Relaxed structures: KPtS6I

Films of KPtS6I with (11-20) faces were cut to different thicknesses. Each has the bulk's composition, and bare surfaces. Indices refer to the conventional cell of the ordered crystal (P312). The in-plane lattice was held at the bulk's, and all atoms relaxed.

KPtS6I (P312), relaxed in PBEsol (GPAW):
{"group": "P312", "cell": {"a": 6.164, "c": 7.381}, "sites": [["I", "1b", 0, 0, 0.5], ["K", "1c", "1/3", "2/3", 0], ["Pt", "1f", "2/3", "1/3", 0.5], ["S", "6l", 0.3545, 0.0382, 0.6915]]}

The (11-20) surface of KPtS6I (P312), 9.2 Å film, relaxed in PBEsol (GPAW):
27
Lattice="7.3804 0 0 0 10.6744 0 0 0 21.528" pbc="T T F"
S 6.168 8.907 6.421
S 5.832 3.568 6.455
I 4.488 5.141 7.513
S 6.453 7.271 7.57
Pt 4.58 8.899 8.08
S 3.187 0.008 8.192
K 0.219 1.493 8.201
S 2.927 7.436 8.274
S 2.66 3.763 8.658
S 5.95 9.819 9.714
S 5.285 5.262 9.879
S 5.284 2.133 10.309
I 3.69 0.262 10.764
Pt 3.69 3.762 10.764
K 0 7.343 10.764
S 2.096 2.133 11.219
S 2.096 5.262 11.649
S 1.43 9.819 11.814
S 4.72 3.763 12.87
S 4.193 0.008 13.336
K 7.161 1.493 13.327
S 4.453 7.436 13.254
Pt 2.801 8.899 13.448
I 2.892 5.141 14.015
S 0.927 7.271 13.958
S 1.549 3.568 15.073
S 1.213 8.907 15.107
